Orthorhombic Ti3Ge2Si4 from first principles

This crystal was built from Ta3Ge2Si4 (C222; itself made from TaSi2 by substitution) by replacing Ta by Ti.

How was it computed?
Structure relaxed by PBE in the program VASP. Relaxed separately: the machine-learned potential SevenNet-l3i5.

Computing times, on virtual CPUs of a shared server
Method | k-points | One run
PBE (VASP) | 7×7×5 | not given
rSCAN (GPAW) | 7×7×5 | 2.2 min on 8 CPUs
SevenNet-l3i5 | n/a | under 1 s on 1 CPU
One run is the wall time to compute the 9-atom cell from scratch, at fixed geometry with those k-points, plus any analysis of its bands, orbitals and charges, which differs between methods.

The density of states is a broadened average over interpolated bands, and can be 20% or more from the value at the Fermi level itself.

What does the calculation predict?
Property | Method and value
Formation energy (eV/atom) | PBE gives −0.479, SevenNet-l3i5 gives −0.527
Volume per atom (Å³) | PBE gives 14.83, SevenNet-l3i5 gives 14.76
Bulk modulus (GPa) | SevenNet-l3i5 gives 139
Density of states within 0.4 eV of E_F (states/eV per atom) | PBE gives 0.44

It has no band gap in PBE, and the states at the Fermi level are mainly Ti d.

What is known of its stability?
At 0 K, SevenNet-l3i5 finds no imaginary vibration in a supercell of 72 atoms.

Where are the atoms?
The crystal is orthorhombic (C222). Its primitive cell in JSON:
{"lattice_angstrom": [[2.3987, -4.1633, 0.0], [2.3987, 4.1633, 0.0], [0.0, 0.0, 6.6808]], "species": ["Si", "Si", "Si", "Si", "Ge", "Ge", "Ti", "Ti", "Ti"], "fractional": [[0.3267, 0.1688, 0.8369], [0.1688, 0.3267, 0.1631], [0.6733, 0.8312, 0.8369], [0.8312, 0.6733, 0.1631], [0.1644, 0.8356, 0.5], [0.8356, 0.1644, 0.5], [0.5, 0.5, 0.5], [0.5, 0.0, 0.1621], [0.0, 0.5, 0.8379]]}